Relaxed structures: YScN2

Biaxial strain was applied to YScN2 in the (010) plane. Positive strain is tensile. Indices refer to the conventional cell of the ordered crystal (C2). On the cubic axes of the simpler crystal in which Y and Sc aren't told apart, (010) is of the type {110}. The atoms and the rest of the lattice relaxed, so that the only stress is the imposed one.

YScN2 (C2), -2% biaxial strain in the (010) plane, relaxed in r2SCAN (VASP):
{"group": "C2", "cell": {"a": 5.663, "b": 10.107, "c": 5.659, "beta": 109.65}, "sites": [["N", "4c", 0.2424, 0.4914, 0.2556], ["N", "4c", 0.2441, 0.3381, 0.7454], ["N", "4c", 0.2451, 0.6724, 0.7461], ["Sc", "2a", 0, 0.3356, 0], ["Sc", "2b", 0, 0.4948, 0.5], ["Sc", "2b", 0, 0.8324, 0.5], ["Y", "2a", 0, 0.667, 0], ["Y", "2a", 0, 0.9995, 0], ["Y", "2b", 0, 0.1669, 0.5]]}

YScN2 (C2), -2% biaxial strain in the (010) plane, relaxed in PBEsol (VASP):
{"group": "C2", "cell": {"a": 5.616, "b": 10.026, "c": 5.612, "beta": 109.63}, "sites": [["N", "4c", 0.2424, 0.4915, 0.2557], ["N", "4c", 0.244, 0.338, 0.7452], ["N", "4c", 0.2451, 0.6726, 0.746], ["Sc", "2a", 0, 0.3352, 0], ["Sc", "2b", 0, 0.495, 0.5], ["Sc", "2b", 0, 0.8326, 0.5], ["Y", "2a", 0, 0.6669, 0], ["Y", "2a", 0, 0.9995, 0], ["Y", "2b", 0, 0.1666, 0.5]]}

YScN2 (C2), -1% biaxial strain in the (010) plane, relaxed in r2SCAN (VASP):
{"group": "C2", "cell": {"a": 5.721, "b": 10.052, "c": 5.717, "beta": 109.65}, "sites": [["N", "4c", 0.2426, 0.4915, 0.2551], ["N", "4c", 0.2438, 0.338, 0.7454], ["N", "4c", 0.2446, 0.6721, 0.7457], ["Sc", "2a", 0, 0.3359, 0], ["Sc", "2b", 0, 0.4953, 0.5], ["Sc", "2b", 0, 0.8321, 0.5], ["Y", "2a", 0, 0.667, 0], ["Y", "2a", 0, 0.9997, 0], ["Y", "2b", 0, 0.1669, 0.5]]}

YScN2 (C2), -1% biaxial strain in the (010) plane, relaxed in PBEsol (VASP):
{"group": "C2", "cell": {"a": 5.673, "b": 9.97, "c": 5.669, "beta": 109.63}, "sites": [["N", "4c", 0.2426, 0.4915, 0.2552], ["N", "4c", 0.2438, 0.338, 0.7452], ["N", "4c", 0.2446, 0.6722, 0.7456], ["Sc", "2a", 0, 0.3355, 0], ["Sc", "2b", 0, 0.4956, 0.5], ["Sc", "2b", 0, 0.8323, 0.5], ["Y", "2a", 0, 0.6669, 0], ["Y", "2a", 0, 0.9997, 0], ["Y", "2b", 0, 0.1667, 0.5]]}

YScN2 (C2), +1% biaxial strain in the (010) plane, relaxed in r2SCAN (VASP):
{"group": "C2", "cell": {"a": 5.837, "b": 9.955, "c": 5.832, "beta": 109.65}, "sites": [["N", "4c", 0.2429, 0.4916, 0.2538], ["N", "4c", 0.2433, 0.3379, 0.7454], ["N", "4c", 0.2436, 0.6715, 0.7448], ["Sc", "2a", 0, 0.3365, 0], ["Sc", "2b", 0, 0.4962, 0.5], ["Sc", "2b", 0, 0.8314, 0.5], ["Y", "2a", 0, 0, 0], ["Y", "2a", 0, 0.6669, 0], ["Y", "2b", 0, 0.167, 0.5]]}

YScN2 (C2), +1% biaxial strain in the (010) plane, relaxed in PBEsol (VASP):
{"group": "C2", "cell": {"a": 5.788, "b": 9.869, "c": 5.784, "beta": 109.63}, "sites": [["N", "4c", 0.243, 0.4916, 0.2539], ["N", "4c", 0.2432, 0.3379, 0.7452], ["N", "4c", 0.2436, 0.6716, 0.7447], ["Sc", "2a", 0, 0.336, 0], ["Sc", "2b", 0, 0.4965, 0.5], ["Sc", "2b", 0, 0.8316, 0.5], ["Y", "2a", 0, 0.0001, 0], ["Y", "2a", 0, 0.6668, 0], ["Y", "2b", 0, 0.1668, 0.5]]}

YScN2 (C2), +2% biaxial strain in the (010) plane, relaxed in r2SCAN (VASP):
{"group": "C2", "cell": {"a": 5.894, "b": 9.911, "c": 5.89, "beta": 109.65}, "sites": [["N", "4c", 0.2429, 0.3379, 0.7454], ["N", "4c", 0.243, 0.6712, 0.7443], ["N", "4c", 0.2431, 0.4917, 0.2531], ["Sc", "2a", 0, 0.3368, 0], ["Sc", "2b", 0, 0.4966, 0.5], ["Sc", "2b", 0, 0.831, 0.5], ["Y", "2a", 0, 0.0002, 0], ["Y", "2a", 0, 0.6668, 0], ["Y", "2b", 0, 0.167, 0.5]]}

YScN2 (C2), +2% biaxial strain in the (010) plane, relaxed in PBEsol (VASP):
{"group": "C2", "cell": {"a": 5.845, "b": 9.824, "c": 5.841, "beta": 109.63}, "sites": [["N", "4c", 0.2429, 0.3379, 0.7452], ["N", "4c", 0.243, 0.6713, 0.7442], ["N", "4c", 0.2433, 0.4917, 0.2532], ["Sc", "2a", 0, 0.3363, 0], ["Sc", "2b", 0, 0.497, 0.5], ["Sc", "2b", 0, 0.8312, 0.5], ["Y", "2a", 0, 0.0003, 0], ["Y", "2a", 0, 0.6668, 0], ["Y", "2b", 0, 0.1668, 0.5]]}

YScN2 (C2), +2% biaxial strain in the (010) plane, other dimensions held, relaxed in r2SCAN (VASP):
{"group": "C2", "cell": {"a": 5.894, "b": 10.002, "c": 5.89, "beta": 109.65}, "sites": [["N", "4c", 0.2429, 0.4918, 0.2531], ["N", "4c", 0.2431, 0.3379, 0.7453], ["N", "4c", 0.2434, 0.6714, 0.7446], ["Sc", "2a", 0, 0.3369, 0], ["Sc", "2b", 0, 0.496, 0.5], ["Sc", "2b", 0, 0.831, 0.5], ["Y", "2a", 0, 0, 0], ["Y", "2a", 0, 0.6668, 0], ["Y", "2b", 0, 0.1671, 0.5]]}

YScN2 (C2), +2% biaxial strain in the (010) plane, other dimensions held, relaxed in PBEsol (VASP):
{"group": "C2", "cell": {"a": 5.845, "b": 9.918, "c": 5.841, "beta": 109.63}, "sites": [["N", "4c", 0.2431, 0.4919, 0.2533], ["N", "4c", 0.2431, 0.338, 0.7451], ["N", "4c", 0.2435, 0.6715, 0.7447], ["Sc", "2a", 0, 0.3363, 0], ["Sc", "2b", 0, 0.4962, 0.5], ["Sc", "2b", 0, 0.8312, 0.5], ["Y", "2a", 0, 0, 0], ["Y", "2a", 0, 0.6667, 0], ["Y", "2b", 0, 0.1668, 0.5]]}
